Relaxed structures: Fe3Co2Ni

Films of Fe3Co2Ni with (110) faces were cut to different thicknesses. Each has the bulk's composition, and bare surfaces. The in-plane lattice was held at the bulk's, and all atoms relaxed.

Fe3Co2Ni (P4/mmm), spin-polarized, relaxed in PBEsol (GPAW):
{"group": "P4/mmm", "cell": {"a": 2.848, "c": 8.218}, "sites": [["Co", "2h", 0.5, 0.5, 0.3311], ["Fe", "1b", 0, 0, 0.5], ["Fe", "2g", 0, 0, 0.1665], ["Ni", "1c", 0.5, 0.5, 0]]}

The (110) surface of Fe3Co2Ni (P4/mmm), 4.0 Å film, spin-polarized, relaxed in PBEsol (GPAW):
12
Lattice="8.2232 0 0 0 4.0246 0 0 0 15.0046" pbc="T T F"
Fe 1.401 2.012 6.438
Fe 6.822 2.012 6.438
Fe 4.112 2.012 6.476
Ni 0 0 6.649
Co 2.729 0 6.635
Co 5.494 0 6.635
Ni 0 2.012 8.355
Co 2.729 2.012 8.37
Co 5.494 2.012 8.37
Fe 4.112 0 8.529
Fe 1.401 0 8.567
Fe 6.822 0 8.567

The (110) surface of Fe3Co2Ni (P4/mmm), 6.0 Å film, spin-polarized, relaxed in PBEsol (GPAW):
18
Lattice="8.2232 0 0 0 4.0246 0 0 0 17.0093" pbc="T T F"
Fe 1.4 2.012 6.438
Fe 6.823 2.012 6.438
Fe 4.112 2.012 6.482
Ni 0 0 6.589
Co 2.73 0 6.605
Co 5.494 0 6.605
Fe 1.385 0 8.505
Fe 4.112 0 8.505
Fe 6.838 0 8.505
Ni 0 2.012 8.505
Co 2.717 2.012 8.505
Co 5.507 2.012 8.505
Ni 0 0 10.421
Co 2.73 0 10.404
Co 5.494 0 10.404
Fe 4.112 2.012 10.527
Fe 1.4 2.012 10.571
Fe 6.823 2.012 10.571

The (110) surface of Fe3Co2Ni (P4/mmm), 8.0 Å film, spin-polarized, relaxed in PBEsol (GPAW):
24
Lattice="8.2232 0 0 0 4.0246 0 0 0 19.0139" pbc="T T F"
Fe 1.418 2.012 6.372
Fe 6.805 2.012 6.372
Fe 4.112 2.012 6.483
Ni 0 0 6.585
Co 2.723 0 6.645
Co 5.5 0 6.645
Ni 0 2.012 8.307
Fe 4.112 0 8.529
Co 2.709 2.012 8.471
Co 5.514 2.012 8.471
Fe 1.338 0 8.554
Fe 6.885 0 8.554
Co 2.709 0 10.543
Co 5.514 0 10.543
Fe 1.338 2.012 10.46
Fe 4.112 2.012 10.485
Fe 6.885 2.012 10.46
Ni 0 0 10.707
Ni 0 2.012 12.429
Co 2.723 2.012 12.369
Co 5.5 2.012 12.369
Fe 4.112 0 12.531
Fe 1.418 0 12.642
Fe 6.805 0 12.642
